Relaxed structures: Cu6Ir3Pt

Hydrostatic pressure was applied to Cu6Ir3Pt. The atoms and the lattice relaxed at each pressure.

Cu6Ir3Pt (P-6m2), at 2 GPa, relaxed in PBEsol (GPAW):
{"group": "P-6m2", "cell": {"a": 2.643, "c": 21.172}, "sites": [["Cu", "2g", 0, 0, 0.2105], ["Cu", "2g", 0, 0, 0.3988], ["Cu", "2h", "1/3", "2/3", 0.3047], ["Ir", "1d", "1/3", "2/3", 0.5], ["Ir", "2h", "1/3", "2/3", 0.1096], ["Pt", "1a", 0, 0, 0]]}

Cu6Ir3Pt (P-6m2), at 4 GPa, relaxed in PBEsol (GPAW):
{"group": "P-6m2", "cell": {"a": 2.637, "c": 21.1}, "sites": [["Cu", "2g", 0, 0, 0.2108], ["Cu", "2g", 0, 0, 0.3987], ["Cu", "2h", "1/3", "2/3", 0.3047], ["Ir", "1d", "1/3", "2/3", 0.5], ["Ir", "2h", "1/3", "2/3", 0.1098], ["Pt", "1a", 0, 0, 0]]}

Cu6Ir3Pt (P-6m2), at 6 GPa, relaxed in PBEsol (GPAW):
{"group": "P-6m2", "cell": {"a": 2.631, "c": 21.032}, "sites": [["Cu", "2g", 0, 0, 0.211], ["Cu", "2g", 0, 0, 0.3986], ["Cu", "2h", "1/3", "2/3", 0.3048], ["Ir", "1d", "1/3", "2/3", 0.5], ["Ir", "2h", "1/3", "2/3", 0.11], ["Pt", "1a", 0, 0, 0]]}

Cu6Ir3Pt (P-6m2), at 8 GPa, relaxed in PBEsol (GPAW):
{"group": "P-6m2", "cell": {"a": 2.625, "c": 20.966}, "sites": [["Cu", "2g", 0, 0, 0.2113], ["Cu", "2g", 0, 0, 0.3986], ["Cu", "2h", "1/3", "2/3", 0.3049], ["Ir", "1d", "1/3", "2/3", 0.5], ["Ir", "2h", "1/3", "2/3", 0.1102], ["Pt", "1a", 0, 0, 0]]}
